Relaxed structures: SrPt2CuSi2

Films of SrPt2CuSi2 with (10-10) faces were cut to different thicknesses. Each has the bulk's composition, and bare surfaces. Indices refer to the conventional cell of the ordered crystal (P-3m1). The in-plane lattice was held at the bulk's, and all atoms relaxed.

SrPt2CuSi2 (P-3m1), relaxed in PBEsol:
{"group": "P-3m1", "cell": {"a": 4.148, "c": 7.172}, "sites": [["Cu", "1b", 0, 0, 0.5], ["Pt", "2d", "1/3", "2/3", 0.3231], ["Si", "2d", "1/3", "2/3", 0.6782], ["Sr", "1a", 0, 0, 0]]}

The (10-10) surface of SrPt2CuSi2 (P-3m1), 3.6 Å film, relaxed in r2SCAN:
6
Lattice="4.1588 0.0004 0 -0.0006 7.2714 0 0 0 15.3964" pbc="T T F"
Si 0 4.688 6.505
Pt 0 2.292 6.653
Sr 2.08 0.001 7.698
Cu 2.08 3.636 7.698
Pt 0 4.98 8.743
Si 0 2.584 8.892

The (10-10) surface of SrPt2CuSi2 (P-3m1), 3.6 Å film, relaxed in PBEsol:
6
Lattice="4.1477 0.0002 0 -0.001 7.1721 0 0 0 15.3964" pbc="T T F"
Si 0 4.622 6.519
Pt 0 2.236 6.636
Sr 2.074 0 7.698
Cu 2.074 3.587 7.698
Pt 0 4.937 8.76
Si 0 2.551 8.878

The (10-10) surface of SrPt2CuSi2 (P-3m1), 7.2 Å film, relaxed in r2SCAN:
12
Lattice="4.1588 0.0004 0 -0.0006 7.2714 0 0 0 18.9901" pbc="T T F"
Si 0 4.603 6.648
Pt 0.001 2.257 6.668
Cu 2.08 3.697 7.407
Sr 2.08 7.127 7.43
Si 0.001 2.072 8.914
Pt 0 4.644 9.055
Pt 2.08 2.629 9.935
Si 2.08 5.201 10.076
Sr 0.001 0.146 11.56
Cu 0 3.575 11.583
Si 2.08 2.67 12.342
Pt 2.08 5.016 12.322

The (10-10) surface of SrPt2CuSi2 (P-3m1), 7.2 Å film, relaxed in PBEsol:
12
Lattice="4.1477 0.0002 0 -0.001 7.1721 0 0 0 18.9901" pbc="T T F"
Pt 0 2.204 6.645
Si 0 4.544 6.665
Cu 2.074 3.619 7.417
Sr 2.074 7.019 7.471
Si 0 2.029 8.898
Pt 0 4.582 9.068
Pt 2.074 2.592 9.922
Si 2.074 5.144 10.092
Sr 0.001 0.154 11.519
Cu 0 3.555 11.573
Si 2.074 2.629 12.325
Pt 2.074 4.969 12.345

The (10-10) surface of SrPt2CuSi2 (P-3m1), 10.8 Å film, relaxed in r2SCAN:
18
Lattice="4.1588 0.0003 0 -0.0008 7.2714 0 0 0 22.5838" pbc="T T F"
Si 0.001 4.871 6.515
Pt 0.001 2.54 6.74
Sr 2.08 0.079 7.392
Cu 2.08 3.926 7.531
Pt 0.001 4.948 8.915
Si 0.001 2.285 8.974
Si 2.08 4.924 10.027
Pt 2.08 2.358 10.156
Sr 0.001 0.001 11.292
Cu 0.001 3.636 11.292
Pt 2.08 4.915 12.428
Si 2.08 2.349 12.557
Si 0.001 4.988 13.61
Pt 0.001 2.325 13.669
Cu 2.08 3.347 15.053
Sr 2.08 7.194 15.192
Pt 0.001 4.733 15.844
Si 0.001 2.402 16.069

The (10-10) surface of SrPt2CuSi2 (P-3m1), 10.8 Å film, relaxed in PBEsol:
18
Lattice="4.1477 0.0002 0 -0.001 7.1721 0 0 0 22.5838" pbc="T T F"
Si 0 4.762 6.53
Pt 0 2.441 6.709
Sr 2.075 0.041 7.442
Cu 2.074 3.774 7.593
Pt 0 4.87 8.923
Si 0.001 2.254 8.959
Si 2.074 4.858 10.047
Pt 2.075 2.3 10.142
Sr 0.001 0.001 11.292
Cu 0.001 3.587 11.292
Pt 2.074 4.873 12.442
Si 2.075 2.316 12.537
Si 0 4.919 13.625
Pt 0.001 2.303 13.661
Cu 2.075 3.399 14.991
Sr 2.074 7.133 15.142
Pt 0.001 4.733 15.875
Si 0.001 2.412 16.054

The (10-10) surface of SrPt2CuSi2 (P-3m1), 14.4 Å film, relaxed in r2SCAN:
24
Lattice="4.1588 0.0003 0 -0.0008 7.2714 0 0 0 26.1775" pbc="T T F"
Si 0.001 4.88 6.582
Pt 0.001 2.54 6.726
Sr 2.08 0.087 7.398
Cu 2.08 3.908 7.602
Si 0.001 2.304 8.963
Pt 0.001 4.982 8.961
Si 2.08 4.916 10.048
Pt 2.08 2.393 10.14
Sr 0.001 0.022 11.272
Cu 0.001 3.631 11.35
Pt 2.08 4.923 12.438
Si 2.081 2.322 12.542
Si 0.001 4.952 13.636
Pt 0.001 2.351 13.739
Cu 2.08 3.642 14.827
Sr 2.08 7.251 14.906
Pt 0.001 4.88 16.037
Si 0.001 2.357 16.13
Pt 2.081 2.292 17.216
Si 2.08 4.97 17.214
Cu 0.001 3.365 18.576
Sr 0.001 7.186 18.78
Pt 2.08 4.734 19.451
Si 2.081 2.393 19.596

The (10-10) surface of SrPt2CuSi2 (P-3m1), 14.4 Å film, relaxed in PBEsol:
24
Lattice="4.1477 0.0002 0 -0.001 7.1721 0 0 0 26.1775" pbc="T T F"
Si 0 4.788 6.574
Pt 0.001 2.459 6.714
Sr 2.075 0.068 7.447
Cu 2.074 3.799 7.634
Si 0.001 2.288 8.965
Pt 0 4.923 8.953
Pt 2.075 2.344 10.141
Si 2.074 4.862 10.058
Sr 0.001 0.025 11.275
Cu 0.001 3.586 11.34
Pt 2.074 4.866 12.445
Si 2.075 2.291 12.538
Si 0.001 4.884 13.639
Pt 0.001 2.308 13.733
Cu 2.075 3.588 14.837
Sr 2.074 7.149 14.903
Pt 0.001 4.83 16.036
Si 0.001 2.312 16.12
Pt 2.075 2.251 17.225
Si 2.075 4.886 17.213
Cu 0.001 3.376 18.543
Sr 0.001 7.106 18.73
Pt 2.075 4.715 19.463
Si 2.075 2.386 19.603
